Relaxed structures from a DFT study of Cr on Zr's site in ZrO2 (P21/c)

They can include metastable forms and reference structures, such as a clean host or a free molecule. Learned potentials proposed many of the starting structures, and made any amorphous part.

A periodic cell (CrO48Zr23, charge +2), relaxed in r2SCAN:
72
Lattice="6.0144 -5.2253 -5.2696 6.0144 5.2253 -5.2696 3.4302 0 10.5104" pbc="T T T"
O 8.611 0.928 -7.143
Zr 10.268 -0.307 -6.797
Zr 7.423 2.351 -6.421
O 9.029 -1.764 -5.982
O 10.908 1.286 -5.461
O 6.247 -1.198 -5.185
O 11.389 -1.282 -5.131
O 6.316 4.466 -4.778
O 8.115 1.744 -4.457
O 7.879 -3.768 -4.372
Zr 9.865 2.778 -4.211
Zr 9.896 -2.382 -4.142
Zr 4.695 2.848 -4.099
Zr 6.921 0.213 -3.751
Zr 12.084 0.228 -3.789
O 8.611 -0.974 -3.438
O 5.567 -4.046 -2.921
O 5.353 1.281 -2.763
O 10.48 1.312 -2.808
O 5.799 -1.413 -2.553
O 11.006 -1.36 -2.542
O 5.8 3.795 -2.436
O 12.803 0.935 -1.912
O 7.628 -4.479 -1.833
O 7.686 0.842 -1.837
O 2.522 0.912 -1.808
Zr 9.418 -0.229 -1.555
Zr 14.528 -0.097 -1.573
Zr 4.24 -0.226 -1.545
Zr 6.493 -2.834 -1.165
Zr 6.519 2.348 -1.103
O 8.232 -1.784 -0.871
O 8.232 3.473 -0.81
O 3.014 -1.665 -0.722
O 10.071 1.273 -0.152
O 4.892 1.261 -0.111
O 5.408 -1.293 0.085
O 10.551 -1.266 0.078
O 7.261 -3.525 0.721
O 12.438 1.68 0.735
O 7.236 1.723 0.817
Zr 8.955 -2.387 1.05
Zr 8.952 2.831 1.128
Zr 6.038 0.212 1.507
Zr 11.214 0.22 1.472
Cr 1.109 0.196 1.683
O 7.745 -0.907 1.818
O 7.782 4.362 1.813
O 12.887 -0.952 1.877
O 2.448 -0.866 1.881
O 9.666 -3.882 2.39
O 4.42 1.317 2.497
O 9.668 1.325 2.475
O 4.854 -1.345 2.713
O 10.086 -1.328 2.696
O 10.085 3.893 2.85
O 6.814 0.936 3.394
Zr 8.515 -0.181 3.711
Zr 3.432 -0.222 3.819
Zr 10.711 -2.794 4.025
Zr 5.61 -2.821 4.148
Zr 5.687 2.428 4.167
O 7.256 -1.61 4.476
O 7.467 3.56 4.519
O 9.048 -3.682 4.837
O 4.117 1.277 5.106
O 9.243 1.388 5.11
O 4.517 -1.276 5.419
O 6.435 1.734 6.067
Zr 8.135 -2.42 6.28
Zr 5.24 0.214 6.784
O 6.89 -0.948 7.121

A periodic cell (CrO48Zr23, atomic moments summing to 1.8 μB), relaxed in r2SCAN:
72
Lattice="6.0144 -5.2253 -5.2696 6.0144 5.2253 -5.2696 3.4302 0 10.5104" pbc="T T T"
O 8.567 0.911 -7.087
Zr 10.27 -0.243 -6.801
Zr 7.306 -2.858 -6.396
Zr 7.346 2.436 -6.364
O 9.051 -1.765 -6.023
O 10.925 1.284 -5.418
O 6.264 -1.243 -5.15
O 11.387 -1.279 -5.147
O 6.282 4.06 -5.139
O 8.115 1.733 -4.452
O 7.978 -3.646 -4.375
Zr 9.834 2.82 -4.185
Zr 4.758 2.914 -4.164
Zr 9.821 -2.407 -4.147
Zr 12.084 0.216 -3.757
Zr 6.915 0.229 -3.743
O 8.62 -0.921 -3.437
O 5.481 -3.972 -2.816
O 10.49 1.332 -2.783
O 5.362 1.366 -2.751
O 5.825 -1.368 -2.523
O 10.97 -1.359 -2.536
O 5.89 3.912 -2.504
O 12.819 0.892 -1.866
O 7.734 -4.335 -1.849
O 2.534 0.885 -1.815
O 7.684 0.876 -1.827
Zr 4.258 -0.217 -1.541
Zr 9.412 -0.219 -1.537
Zr 14.591 -0.18 -1.538
Zr 6.493 -2.834 -1.136
Zr 6.501 2.401 -1.114
O 3.069 -1.714 -0.784
O 8.221 -1.736 -0.826
O 8.231 3.503 -0.814
O 4.906 1.271 -0.119
O 10.075 1.277 -0.134
O 5.405 -1.273 0.104
O 10.552 -1.258 0.105
O 7.265 -3.518 0.761
O 7.254 1.733 0.795
O 12.415 1.717 0.783
Zr 8.982 -2.39 1.08
Zr 8.983 2.846 1.1
Zr 6.068 0.226 1.502
Zr 11.218 0.231 1.524
O 7.778 -0.894 1.816
O 12.924 -0.907 1.849
Cr 1.101 0.229 1.752
O 7.782 4.338 1.814
O 2.524 -0.891 1.862
O 9.675 -3.889 2.438
O 4.476 1.321 2.493
O 9.647 1.346 2.502
O 4.923 -1.351 2.718
O 10.106 -1.348 2.737
O 10.129 3.889 2.725
O 6.824 0.901 3.411
Zr 8.543 -0.21 3.73
Zr 3.44 -0.221 3.762
Zr 5.639 -2.838 4.149
Zr 5.667 2.408 4.16
O 7.316 -1.679 4.455
O 7.37 3.538 4.457
O 9.079 -3.8 4.952
O 4.088 1.28 5.12
O 9.219 1.305 5.128
O 4.549 -1.264 5.373
O 6.434 1.747 6.05
Zr 8.16 -2.443 6.326
Zr 5.259 0.231 6.76
O 6.947 -0.899 7.077

A periodic cell (CrO48Zr23, charge -2, atomic moments summing to 3.5 μB), relaxed in r2SCAN:
72
Lattice="6.0144 -5.2253 -5.2696 6.0144 5.2253 -5.2696 3.4302 0 10.5104" pbc="T T T"
O 8.515 0.874 -7.074
Zr 10.285 -0.221 -6.818
Zr 7.328 2.431 -6.358
Zr 7.353 -2.875 -6.334
O 9.079 -1.731 -6.103
O 10.927 1.265 -5.392
O 6.253 -1.24 -5.151
O 6.235 3.973 -5.189
O 11.408 -1.268 -5.149
O 8.06 -3.432 -4.461
O 8.087 1.759 -4.446
Zr 9.756 -2.423 -4.19
Zr 9.824 2.857 -4.168
Zr 6.911 0.229 -3.748
Zr 12.052 0.211 -3.748
O 8.653 -0.839 -3.46
O 5.349 -3.914 -2.758
O 5.339 1.318 -2.768
O 10.477 1.353 -2.761
O 5.852 -1.364 -2.53
O 10.965 -1.337 -2.514
O 5.78 3.82 -2.489
O 7.713 -4.339 -1.772
O 2.536 0.857 -1.835
O 7.659 0.868 -1.814
O 12.798 0.867 -1.836
Zr 4.261 -0.239 -1.552
Zr 9.395 -0.219 -1.537
Zr 14.583 -0.194 -1.531
Zr 6.493 -2.871 -1.139
Zr 6.463 2.397 -1.111
O 3.078 -1.751 -0.83
O 8.224 -1.741 -0.828
O 8.215 3.479 -0.83
O 4.903 1.258 -0.132
O 10.057 1.271 -0.127
O 5.405 -1.267 0.096
O 10.544 -1.262 0.113
O 7.232 -3.482 0.824
O 7.236 1.742 0.814
O 12.383 1.741 0.802
Zr 8.976 -2.403 1.089
Zr 8.964 2.847 1.086
Zr 6.053 0.222 1.511
Zr 11.203 0.227 1.529
Cr 0.99 0.128 1.735
O 2.671 -0.875 1.815
O 7.791 -0.871 1.797
O 12.917 -0.876 1.792
O 7.781 4.352 1.805
O 9.665 -3.906 2.449
O 4.496 1.341 2.498
O 9.619 1.357 2.5
O 10.098 -1.354 2.739
O 5.001 -1.347 2.734
O 10.133 3.884 2.704
O 6.82 0.89 3.425
Zr 3.387 -0.222 3.709
Zr 8.54 -0.227 3.727
Zr 5.635 2.403 4.144
Zr 5.634 -2.833 4.151
O 7.323 -1.702 4.437
O 7.334 3.52 4.435
O 9.072 -3.832 4.976
O 4.071 1.277 5.124
O 9.195 1.278 5.122
O 4.526 -1.264 5.358
O 6.408 1.738 6.049
Zr 8.17 -2.462 6.342
Zr 8.146 2.883 6.339
Zr 5.234 0.218 6.756
O 6.949 -0.901 7.053

A periodic cell (CrO48Zr23, charge -1, atomic moments summing to 2.7 μB), relaxed in r2SCAN:
72
Lattice="6.0144 -5.2253 -5.2696 6.0144 5.2253 -5.2696 3.4302 0 10.5104" pbc="T T T"
O 8.543 0.886 -7.069
Zr 10.285 -0.22 -6.801
Zr 7.348 2.432 -6.361
Zr 7.333 -2.882 -6.346
O 9.067 -1.757 -6.061
O 10.932 1.268 -5.398
O 11.394 -1.283 -5.159
O 6.262 -1.238 -5.144
O 6.275 4.042 -5.148
O 8.028 -3.572 -4.412
O 8.101 1.756 -4.445
Zr 9.753 -2.441 -4.168
Zr 9.828 2.853 -4.166
Zr 12.063 0.208 -3.758
Zr 6.917 0.237 -3.741
O 8.638 -0.874 -3.452
O 5.385 -3.922 -2.77
O 10.489 1.345 -2.77
O 5.358 1.377 -2.751
O 5.843 -1.347 -2.52
O 10.967 -1.349 -2.526
O 5.897 3.916 -2.518
O 12.818 0.887 -1.86
O 7.694 -4.364 -1.839
O 2.542 0.872 -1.833
O 7.678 0.878 -1.818
Zr 4.263 -0.223 -1.539
Zr 9.409 -0.219 -1.538
Zr 14.59 -0.18 -1.539
Zr 6.49 -2.849 -1.138
Zr 6.493 2.407 -1.107
O 3.085 -1.739 -0.817
O 8.231 -1.75 -0.836
O 8.23 3.496 -0.817
O 4.921 1.263 -0.123
O 10.073 1.271 -0.129
O 5.413 -1.274 0.104
O 10.554 -1.262 0.112
O 7.26 -3.515 0.776
O 7.26 1.732 0.797
O 12.403 1.729 0.798
Zr 8.982 -2.399 1.085
Zr 8.983 2.849 1.097
Zr 6.067 0.225 1.507
Zr 11.216 0.225 1.529
O 2.631 -0.873 1.827
O 7.79 -0.887 1.805
O 12.936 -0.89 1.831
Cr 1.023 0.15 1.77
O 7.78 4.339 1.811
O 9.674 -3.898 2.447
O 4.495 1.332 2.501
O 9.645 1.352 2.501
O 10.109 -1.355 2.744
O 4.977 -1.345 2.738
O 10.132 3.888 2.723
O 6.837 0.905 3.411
Zr 3.42 -0.224 3.728
Zr 8.552 -0.221 3.73
Zr 5.656 2.407 4.146
Zr 5.642 -2.836 4.153
O 7.325 -1.688 4.447
O 7.364 3.535 4.447
O 9.075 -3.819 4.975
O 4.083 1.278 5.115
O 9.212 1.299 5.126
O 4.543 -1.263 5.369
O 6.429 1.749 6.046
Zr 8.169 -2.444 6.341
Zr 8.178 2.91 6.338
Zr 5.254 0.231 6.755
O 6.955 -0.894 7.066

A periodic cell (CrO48Zr23, charge +1, atomic moments summing to 0.9 μB), relaxed in r2SCAN:
72
Lattice="6.0144 -5.2253 -5.2696 6.0144 5.2253 -5.2696 3.4302 0 10.5104" pbc="T T T"
O 8.567 0.927 -7.122
Zr 10.256 -0.263 -6.804
Zr 7.377 2.394 -6.383
O 9.032 -1.764 -5.992
O 10.908 1.283 -5.444
O 6.254 -1.22 -5.176
O 11.391 -1.275 -5.132
O 6.285 4.244 -4.936
O 8.127 1.701 -4.469
O 7.916 -3.772 -4.389
Zr 9.834 2.798 -4.198
Zr 9.896 -2.375 -4.149
Zr 4.741 2.906 -4.126
Zr 6.911 0.216 -3.753
Zr 12.096 0.224 -3.761
O 8.604 -0.977 -3.434
O 5.483 -4.004 -2.882
O 5.36 1.323 -2.761
O 10.488 1.317 -2.793
O 5.804 -1.388 -2.544
O 10.992 -1.358 -2.538
O 5.813 3.848 -2.449
O 7.631 -4.466 -1.874
O 12.825 0.918 -1.884
O 2.521 0.909 -1.813
O 7.689 0.858 -1.838
Zr 4.237 -0.218 -1.551
Zr 9.409 -0.233 -1.55
Zr 14.576 -0.142 -1.515
Zr 6.462 -2.838 -1.161
Zr 6.506 2.367 -1.113
O 8.214 -1.784 -0.87
O 3.044 -1.697 -0.763
O 8.218 3.492 -0.803
O 4.893 1.269 -0.121
O 10.067 1.269 -0.145
O 5.402 -1.287 0.086
O 10.535 -1.266 0.086
O 7.26 -3.535 0.72
O 7.237 1.726 0.805
O 12.422 1.695 0.754
Zr 8.955 -2.395 1.05
Zr 8.958 2.844 1.12
Zr 6.045 0.215 1.497
Zr 11.201 0.231 1.493
Cr 1.113 0.214 1.697
O 7.753 -0.904 1.805
O 7.782 4.345 1.832
O 2.493 -0.925 1.871
O 12.878 -0.937 1.869
O 9.666 -3.88 2.404
O 4.426 1.316 2.483
O 9.641 1.339 2.487
O 4.894 -1.353 2.714
O 10.082 -1.33 2.705
O 10.104 3.894 2.799
O 6.804 0.913 3.394
Zr 8.517 -0.19 3.719
Zr 3.435 -0.244 3.777
Zr 10.711 -2.8 4.036
Zr 5.623 -2.839 4.147
Zr 5.675 2.414 4.17
O 7.279 -1.641 4.461
O 7.41 3.545 4.485
O 9.073 -3.717 4.886
O 4.088 1.27 5.1
O 9.219 1.347 5.119
O 4.526 -1.275 5.395
O 6.426 1.742 6.051
Zr 8.139 -2.431 6.303
Zr 5.243 0.229 6.763
O 6.911 -0.919 7.095

A periodic cell (CrO48Zr23, charge +1, atomic moments summing to 0.9 μB), relaxed in r2SCAN:
72
Lattice="6.0144 -5.2253 -5.2696 6.0144 5.2253 -5.2696 3.4302 0 10.5104" pbc="T T T"
O 8.545 0.921 -7.079
Zr 10.248 -0.238 -6.786
Zr 7.359 2.413 -6.349
O 9.022 -1.772 -5.968
O 10.899 1.286 -5.404
O 11.383 -1.269 -5.125
O 6.246 -1.22 -5.147
O 6.286 4.213 -4.95
O 8.109 1.718 -4.434
O 7.815 -3.822 -4.343
Zr 9.831 2.796 -4.172
Zr 9.89 -2.363 -4.134
Zr 4.733 2.914 -4.115
Zr 6.898 0.222 -3.724
Zr 12.088 0.231 -3.738
O 8.595 -0.969 -3.416
O 5.431 -3.976 -2.819
O 10.473 1.32 -2.764
O 5.351 1.358 -2.73
O 5.804 -1.367 -2.517
O 10.985 -1.354 -2.525
O 5.858 3.904 -2.457
O 12.806 0.915 -1.858
O 7.61 -4.485 -1.822
O 2.503 0.906 -1.777
O 7.671 0.854 -1.804
Zr 4.225 -0.21 -1.524
Zr 9.397 -0.228 -1.526
Zr 14.565 -0.138 -1.501
Zr 6.451 -2.83 -1.137
Zr 6.505 2.382 -1.091
O 8.215 -1.793 -0.857
O 8.224 3.481 -0.785
O 3.044 -1.7 -0.744
O 4.883 1.275 -0.097
O 10.054 1.272 -0.117
O 5.397 -1.283 0.109
O 10.529 -1.259 0.109
O 7.244 -3.516 0.752
O 7.218 1.741 0.828
O 12.402 1.707 0.789
Zr 8.947 -2.391 1.074
Zr 8.951 2.844 1.144
Zr 6.035 0.219 1.521
Zr 11.19 0.236 1.524
O 7.75 -0.889 1.82
Cr 1.087 0.155 1.767
O 7.776 4.355 1.844
O 2.489 -0.933 1.904
O 12.883 -0.922 1.891
O 9.655 -3.876 2.428
O 4.404 1.324 2.503
O 9.631 1.347 2.517
O 4.89 -1.346 2.739
O 10.072 -1.329 2.734
O 10.097 3.899 2.813
O 6.787 0.917 3.417
Zr 8.503 -0.186 3.743
Zr 3.43 -0.237 3.807
Zr 10.69 -2.803 4.071
Zr 5.614 -2.831 4.175
Zr 5.665 2.421 4.194
O 7.266 -1.633 4.485
O 7.399 3.546 4.499
O 9.038 -3.714 4.906
O 4.079 1.276 5.125
O 9.206 1.344 5.145
O 4.52 -1.267 5.421
O 6.415 1.752 6.077
Zr 8.129 -2.43 6.336
Zr 5.235 0.235 6.791
O 6.91 -0.902 7.116

A periodic cell (CrO48Zr23, charge +1, atomic moments summing to 0.9 μB), relaxed in r2SCAN:
72
Lattice="6.0144 -5.2253 -5.2696 6.0144 5.2253 -5.2696 3.4302 0 10.5104" pbc="T T T"
O 8.547 0.934 -7.107
Zr 10.249 -0.237 -6.807
Zr 7.344 2.421 -6.368
O 9.04 -1.747 -6.02
O 10.897 1.309 -5.425
O 6.244 -1.239 -5.164
O 11.387 -1.252 -5.137
O 6.296 4.129 -5.021
O 8.107 1.733 -4.454
O 7.997 -3.622 -4.398
Zr 9.809 2.826 -4.202
Zr 9.878 -2.362 -4.144
Zr 4.723 2.904 -4.124
Zr 12.085 0.237 -3.753
Zr 6.902 0.227 -3.748
O 8.608 -0.933 -3.441
O 5.455 -3.968 -2.849
O 5.344 1.336 -2.756
O 10.491 1.347 -2.786
O 5.794 -1.365 -2.538
O 10.981 -1.336 -2.531
O 5.79 3.865 -2.47
O 7.631 -4.379 -1.959
O 12.832 0.922 -1.861
O 2.51 0.911 -1.803
O 7.672 0.879 -1.835
Zr 4.234 -0.197 -1.544
Zr 9.396 -0.212 -1.544
Zr 14.573 -0.172 -1.517
Zr 6.459 -2.817 -1.146
Zr 6.486 2.4 -1.123
O 8.204 -1.752 -0.855
O 3.046 -1.701 -0.786
O 8.204 3.524 -0.835
O 4.885 1.288 -0.118
O 10.055 1.287 -0.143
O 5.39 -1.262 0.094
O 10.526 -1.253 0.095
O 7.265 -3.534 0.714
O 12.397 1.729 0.765
O 7.23 1.753 0.801
Zr 8.954 -2.378 1.067
Zr 8.958 2.858 1.101
Zr 6.044 0.239 1.5
Zr 11.192 0.245 1.505
Cr 1.051 0.326 1.581
O 7.747 -0.889 1.805
O 12.885 -0.895 1.841
O 2.428 -0.816 1.783
O 7.78 4.357 1.825
O 9.634 -3.858 2.468
O 4.445 1.349 2.5
O 9.622 1.36 2.493
O 4.845 -1.326 2.705
O 10.088 -1.32 2.723
O 10.104 3.906 2.766
O 6.79 0.895 3.417
Zr 3.392 -0.196 3.746
Zr 8.52 -0.187 3.72
Zr 5.607 -2.819 4.144
Zr 10.728 -2.798 4.084
Zr 5.654 2.42 4.17
O 7.324 -1.698 4.437
O 7.397 3.525 4.466
O 9.187 -3.866 5.077
O 4.055 1.283 5.118
O 9.205 1.323 5.128
O 4.522 -1.251 5.375
O 6.394 1.762 6.066
Zr 8.115 -2.41 6.324
Zr 5.215 0.241 6.775
O 6.908 -0.884 7.077

A periodic cell (CrO48Zr23, charge -2, atomic moments summing to 3.4 μB), relaxed in r2SCAN:
72
Lattice="6.0144 -5.2253 -5.2696 6.0144 5.2253 -5.2696 3.4302 0 10.5104" pbc="T T T"
O 8.505 0.847 -7.08
Zr 10.338 -0.175 -6.859
Zr 7.397 -2.817 -6.366
Zr 7.352 2.404 -6.39
O 9.111 -1.707 -6.125
O 10.939 1.274 -5.358
O 6.278 -1.256 -5.171
O 11.449 -1.236 -5.167
O 6.242 3.897 -5.22
O 8.129 -3.365 -4.458
O 8.101 1.778 -4.46
Zr 4.742 -2.439 -4.15
Zr 9.836 -2.36 -4.204
Zr 9.84 2.876 -4.182
Zr 6.931 0.233 -3.768
Zr 12.073 0.25 -3.752
O 8.693 -0.805 -3.482
O 5.352 1.317 -2.79
O 10.501 1.381 -2.753
O 5.202 -3.786 -2.664
O 5.884 -1.32 -2.552
O 10.995 -1.311 -2.53
O 5.749 3.804 -2.503
O 2.555 0.883 -1.841
O 7.678 0.89 -1.836
O 12.831 0.884 -1.825
O 7.688 -4.311 -1.73
Zr 4.28 -0.223 -1.567
Zr 14.58 -0.205 -1.559
Zr 9.407 -0.198 -1.548
Zr 6.493 -2.858 -1.153
Zr 6.48 2.417 -1.146
O 3.088 -1.745 -0.861
O 8.239 3.475 -0.863
O 8.236 -1.711 -0.839
O 4.924 1.286 -0.152
O 10.066 1.288 -0.139
O 5.406 -1.238 0.082
O 10.563 -1.246 0.091
O 7.231 -3.43 0.842
O 7.241 1.772 0.809
O 12.384 1.775 0.794
Zr 8.981 -2.38 1.071
Cr 1.126 0.184 1.059
Zr 8.981 2.858 1.062
Zr 6.059 0.237 1.5
Zr 11.221 0.241 1.506
O 2.692 -0.814 1.744
O 12.936 -0.845 1.747
O 7.808 -0.837 1.776
O 7.81 4.388 1.776
O 9.664 -3.874 2.474
O 4.508 1.382 2.484
O 9.626 1.371 2.482
O 4.996 -1.322 2.715
O 10.118 -1.336 2.714
O 10.141 3.898 2.694
O 6.817 0.88 3.431
Zr 3.321 -0.173 3.661
Zr 8.55 -0.22 3.71
Zr 5.634 -2.799 4.138
Zr 5.636 2.409 4.135
O 7.378 -1.74 4.402
O 7.354 3.508 4.404
O 9.206 -3.943 5.1
O 4.069 1.292 5.12
O 9.209 1.259 5.107
O 4.541 -1.243 5.343
O 6.4 1.758 6.049
Zr 8.146 2.876 6.345
Zr 5.226 0.23 6.748
O 6.959 -0.872 7.028

A periodic cell (CrO48Zr23, atomic moments summing to 1.8 μB), relaxed in r2SCAN:
72
Lattice="6.0144 -5.2253 -5.2696 6.0144 5.2253 -5.2696 3.4302 0 10.5104" pbc="T T T"
O 8.559 0.91 -7.106
Zr 10.292 -0.206 -6.826
Zr 7.364 -2.846 -6.367
Zr 7.361 2.427 -6.389
O 9.082 -1.74 -6.084
O 10.929 1.305 -5.427
O 11.41 -1.252 -5.179
O 6.265 -1.25 -5.165
O 6.308 4.046 -5.133
O 8.115 1.754 -4.474
O 8.08 -3.55 -4.448
Zr 9.814 -2.4 -4.181
Zr 9.809 2.877 -4.199
Zr 6.926 0.241 -3.762
Zr 12.083 0.233 -3.771
O 8.648 -0.867 -3.472
O 5.415 -3.921 -2.809
O 5.363 1.38 -2.772
O 10.512 1.371 -2.794
O 5.878 3.935 -2.553
O 5.827 -1.339 -2.54
O 10.985 -1.331 -2.547
O 7.663 -4.321 -1.987
O 2.545 0.896 -1.85
O 12.85 0.907 -1.862
O 7.687 0.899 -1.849
Zr 4.265 -0.193 -1.556
Zr 9.415 -0.203 -1.561
Zr 14.595 -0.192 -1.548
Zr 6.493 -2.822 -1.154
Zr 6.502 2.428 -1.14
O 8.228 -1.727 -0.853
O 8.226 3.533 -0.85
O 3.082 -1.716 -0.838
O 10.079 1.287 -0.156
O 4.929 1.291 -0.146
O 10.556 -1.253 0.084
O 5.406 -1.249 0.089
O 7.284 -3.525 0.723
O 12.408 1.747 0.77
O 7.266 1.754 0.772
Zr 8.988 -2.38 1.067
Zr 8.99 2.865 1.071
Zr 6.076 0.246 1.484
Zr 11.22 0.235 1.498
Cr 0.958 0.267 1.568
O 7.783 -0.885 1.788
O 12.938 -0.875 1.801
O 2.525 -0.801 1.75
O 7.794 4.354 1.8
O 9.649 -3.865 2.49
O 4.501 1.36 2.483
O 9.647 1.363 2.477
O 4.903 -1.314 2.703
O 10.124 -1.331 2.719
O 10.133 3.902 2.715
O 6.827 0.889 3.407
Zr 3.38 -0.179 3.682
Zr 8.56 -0.207 3.704
Zr 5.632 -2.813 4.128
Zr 5.659 2.412 4.135
O 7.377 -1.736 4.411
O 7.396 3.515 4.423
O 4.063 1.287 5.104
O 9.223 1.301 5.107
O 9.247 -3.961 5.17
O 4.55 -1.247 5.345
O 6.409 1.766 6.039
Zr 8.142 -2.405 6.331
Zr 8.17 2.903 6.336
Zr 5.233 0.244 6.748
O 6.946 -0.866 7.038

A periodic cell (CrO96Zr47, charge +2), relaxed in r2SCAN:
144
Lattice="-4.2916 10.4506 -5.2504 -4.2916 -10.4506 -5.2504 -6.8758 0 10.5295" pbc="T T T"
O -8.277 -0.757 -10.009
Cr -7.482 0.194 -8.804
O -9.027 1.193 -8.151
O -8.784 -1.404 -7.669
O -6.918 -4.321 -7.071
O -6.972 0.757 -7.046
Zr -10.331 -0.253 -6.754
Zr -8.106 2.397 -6.356
Zr -8.108 -2.846 -6.309
O -6.373 3.458 -6.071
O -6.365 -1.746 -6.028
O -4.695 -8.922 -5.647
O -4.534 -3.947 -5.353
O -9.673 1.282 -5.413
O -4.545 1.272 -5.351
O -4.496 6.591 -5.358
O -9.211 -1.27 -5.083
O -7.343 -3.498 -4.395
O -7.349 1.722 -4.446
O -7.331 6.991 -4.388
Zr -5.606 -7.647 -4.199
Zr -10.771 -2.4 -4.111
Zr -5.619 -2.413 -4.109
Zr -5.644 2.844 -4.128
Zr -5.626 8.085 -4.064
Zr -8.525 -5.027 -3.704
Zr -3.396 -5.016 -3.717
Zr -8.526 0.208 -3.712
Zr -3.406 0.235 -3.719
Zr -8.55 5.45 -3.703
Zr -3.403 5.459 -3.709
O -6.811 -6.125 -3.411
O -11.992 -0.918 -3.361
O -6.795 -0.879 -3.414
O -6.829 4.351 -3.428
O -10.107 -3.892 -2.704
O -4.933 -3.896 -2.712
O -10.111 1.331 -2.738
O -4.991 1.353 -2.731
O -4.979 6.545 -2.718
O -4.503 -6.632 -2.512
O -9.638 -1.348 -2.474
O -4.455 -1.346 -2.477
O -9.648 3.877 -2.484
O -4.492 3.895 -2.506
O -7.779 -4.356 -1.782
O -2.608 -4.339 -1.787
O -12.952 0.905 -1.775
O -7.789 0.863 -1.788
O -2.671 0.912 -1.848
O -7.798 6.108 -1.786
Zr -6.054 -5.453 -1.512
Zr -11.218 -0.207 -1.499
Zr -6.045 -0.219 -1.5
Zr -6.07 5.015 -1.5
Zr -8.95 -2.827 -1.085
Zr -3.771 -2.81 -1.057
Zr -8.965 2.38 -1.094
Zr -3.849 2.423 -1.086
Zr -8.986 7.617 -1.071
O -7.257 -6.933 -0.761
O -7.229 -1.741 -0.786
O -7.257 3.481 -0.8
O -2.161 3.581 -0.777
O -7.262 8.743 -0.76
O -12.428 -1.677 -0.704
O -1.96 -1.698 -0.738
O -12.45 3.447 -0.674
O -10.572 -3.931 -0.078
O -5.353 -3.946 -0.096
O -10.58 1.276 -0.08
O -5.399 1.275 -0.096
O -10.552 6.479 -0.089
O -5.393 6.49 -0.084
O -10.068 -6.477 0.119
O -4.9 -6.5 0.123
O -10.069 -1.268 0.146
O -4.894 -1.265 0.142
O -4.934 3.953 0.131
O -10.083 3.942 0.154
O -8.196 -8.754 0.813
O -8.213 -3.502 0.841
O -8.244 1.738 0.842
O -3.038 1.707 0.79
O -8.218 6.963 0.838
O -13.386 -3.424 0.869
O -13.602 1.451 0.94
Zr -6.482 -7.625 1.111
Zr -11.601 -2.452 1.108
Zr -6.479 -2.397 1.129
Zr -6.497 2.823 1.119
Zr -11.586 2.858 1.154
Zr -9.389 -5.016 1.547
Zr -9.408 0.214 1.545
Zr -4.249 0.233 1.544
Zr -9.39 5.452 1.527
O -7.696 -0.887 1.841
O -7.67 4.354 1.832
O -7.707 -6.158 1.886
O -13.014 -0.856 1.924
O -2.54 -0.897 1.87
O -12.87 4.26 1.892
O -10.962 -3.896 2.538
O -5.847 -3.896 2.538
O -11.053 1.325 2.536
O -5.826 1.332 2.522
O -10.967 6.547 2.531
O -10.529 -6.572 2.735
O -10.6 -1.352 2.751
O -5.358 -1.343 2.779
O -10.491 3.878 2.754
O -5.341 3.867 2.752
O -10.528 9.114 2.886
O -3.433 0.933 3.411
O -8.662 -4.381 3.483
O -8.697 0.856 3.467
O -8.623 6.121 3.457
Zr -6.884 4.996 3.732
Zr -6.942 -5.472 3.77
Zr -12.094 -5.427 3.76
Zr -6.935 -0.224 3.756
Zr -12.069 5.021 3.769
Zr -12.037 -0.238 3.851
Zr -9.909 -8.028 4.073
Zr -9.773 7.583 4.149
Zr -9.832 -2.851 4.188
Zr -9.839 2.399 4.178
Zr -4.665 2.381 4.156
O -8.115 3.495 4.433
O -8.123 -1.747 4.475
O -6.248 1.272 5.118
O -10.913 -6.465 5.384
O -10.911 -1.274 5.414
O -5.803 -1.281 5.43
O -10.95 3.996 5.389
O -9.072 -3.517 6.103
O -9.096 1.755 6.076
Zr -7.365 2.846 6.334
Zr -7.369 -2.389 6.413
Zr -5.1 0.213 6.788
O -8.54 -0.85 7.094
O -8.549 4.367 7.079
O -6.667 1.34 7.682
Zr -7.818 -0.102 8.989
